Relaxed structures: Ti3Mn3InSb

Biaxial strain was applied to Ti3Mn3InSb in the (001) plane. Positive strain is tensile. Indices refer to the conventional cell of the ordered crystal (Amm2). The atoms and the rest of the lattice relaxed, so that the only stress is the imposed one.

Ti3Mn3InSb (Amm2), +0.8% biaxial strain in the (001) plane, spin-polarized, relaxed in PBEsol (Quantum ESPRESSO) (doubtful):
{"group": "Amm2", "cell": {"a": 4.484, "b": 6.211, "c": 8.941}, "sites": [["In", "2a", 0, 0, 0.6636], ["Mn", "2b", 0.5, 0, 0.879], ["Mn", "4d", 0, 0.2462, 0.901], ["Sb", "2b", 0.5, 0, 0.3444], ["Ti", "2a", 0, 0, 0.1291], ["Ti", "4e", 0.5, 0.2422, 0.091]]}

Ti3Mn3InSb (Amm2), +1.6% biaxial strain in the (001) plane, spin-polarized, relaxed in PBEsol (Quantum ESPRESSO) (doubtful):
{"group": "Amm2", "cell": {"a": 4.519, "b": 6.26, "c": 8.889}, "sites": [["In", "2a", 0, 0, 0.6617], ["Mn", "2b", 0.5, 0, 0.8795], ["Mn", "4d", 0, 0.245, 0.8999], ["Sb", "2b", 0.5, 0, 0.3456], ["Ti", "2a", 0, 0, 0.1295], ["Ti", "4e", 0.5, 0.2417, 0.0919]]}

Ti3Mn3InSb (Amm2), +2.4% biaxial strain in the (001) plane, spin-polarized, relaxed in PBEsol (Quantum ESPRESSO) (doubtful):
{"group": "Amm2", "cell": {"a": 4.555, "b": 6.309, "c": 8.847}, "sites": [["In", "2a", 0, 0, 0.6604], ["Mn", "2b", 0.5, 0, 0.8804], ["Mn", "4d", 0, 0.2445, 0.8992], ["Sb", "2b", 0.5, 0, 0.3463], ["Ti", "2a", 0, 0, 0.1296], ["Ti", "4e", 0.5, 0.2414, 0.0924]]}

Ti3Mn3InSb (Amm2), +2.4% biaxial strain in the (001) plane, other dimensions held, spin-polarized, relaxed in PBEsol (Quantum ESPRESSO) (doubtful):
{"group": "Amm2", "cell": {"a": 4.555, "b": 6.309, "c": 8.989}, "sites": [["In", "2a", 0, 0, 0.663], ["Mn", "2b", 0.5, 0, 0.8817], ["Mn", "4d", 0, 0.2447, 0.9009], ["Sb", "2b", 0.5, 0, 0.3442], ["Ti", "2a", 0, 0, 0.1289], ["Ti", "4e", 0.5, 0.2413, 0.0902]]}
